Triclinic Sb6Se4S2Te3 from first principles

Sb6Se4S2Te3 was modelled from Bi2Se2Te (R-3m) by replacing 33.3% of the Se by S in an ordered pattern, then rearranging the S and Se atoms into a pattern of space group P-1, then replacing Bi by Sb.

HSE06+D3: hybrid DFT (VASP), gave the structure
r2SCAN+D3(BJ): meta-GGA DFT (VASP), relaxed for itself
PET-OMat-S+D3(BJ): machine-learned potential, relaxed for itself

Computing times, on virtual CPUs of a shared Intel Xeon server
Method | k-points | One run
HSE06+D3 (VASP) | 2×2×2 | 9.9 min on 8 CPUs
r2SCAN+D3(BJ) (VASP) | 4×4×3 | 3.9 min on 4 CPUs
r2SCAN-L (VASP) | 4×4×3 | 5.4 min on 2 CPUs
r2SCAN (VASP) | 4×4×3 | 10 min on 1 CPU
B3LYP (VASP) | 2×3×2 | 4 min on 12 CPUs
PET-OMat-S+D3(BJ) | n/a | under 1 s on 1 CPU
One run is the wall time to compute the 15-atom cell from scratch, at fixed geometry with those k-points, plus any analysis of its bands, orbitals and charges, which differs between methods. Semilocal runs correct the energies, forces and stresses of HSE06+D3 (VASP) for a coarse k-mesh, and a single run's time leaves them out.

Spin-orbit coupling is left out of the properties listed below, though the crystal holds Sb and Te. The formation energy's elemental references include the S8 molecule. HSE06+D3 (VASP): In tests on layered crystals, this functional mostly had a layer's own lattice within 1%, but put the layers 2 to 3% too far apart. The HSE06+D3 k-mesh is coarse, which can put its gap about 0.05 eV off.

Property | HSE06+D3 | r2SCAN+D3(BJ) | PET-OMat-S+D3(BJ)
Band gap (eV) | 1.17 | 0.75 | n/a
Formation energy (eV/atom) | n/a | −0.194 | −0.201
Volume per atom (Å³) | 28.73 | 28.34 | 27.66
Bulk modulus (GPa) | n/a | n/a | 35
Harmonic-mean electron mass (m_e) | 0.162 | 0.135 | n/a
Harmonic-mean hole mass (m_e) | 0.42 | n/a | n/a

In HSE06+D3 the gap is indirect. Rev-vdW-DF2 in the program VASP disagrees on the band gap, giving 0.39 eV.

At 0 K, PET-OMat-S+D3(BJ) finds no imaginary vibration in a supercell of 60 atoms.

Triclinic, P-1 (No. 2), with a = 7.040 Å, b = 7.062 Å, c = 10.218 Å, α = 77.0°, β = 83.4°, γ = 60.5°
S 2i (0.349, 0.090, 0.1573)
Se 2i (0.671, 0.460, 0.1393), 2i (0.018, 0.205, 0.8606)
Te 2i (0.330, 0.334, 0.5126), 1b (0, 0, 1/2)
Sb 2i (0.020, 0.588, 0.7078), 2i (0.668, 0.054, 0.2877), 2i (0.338, 0.751, 0.2874)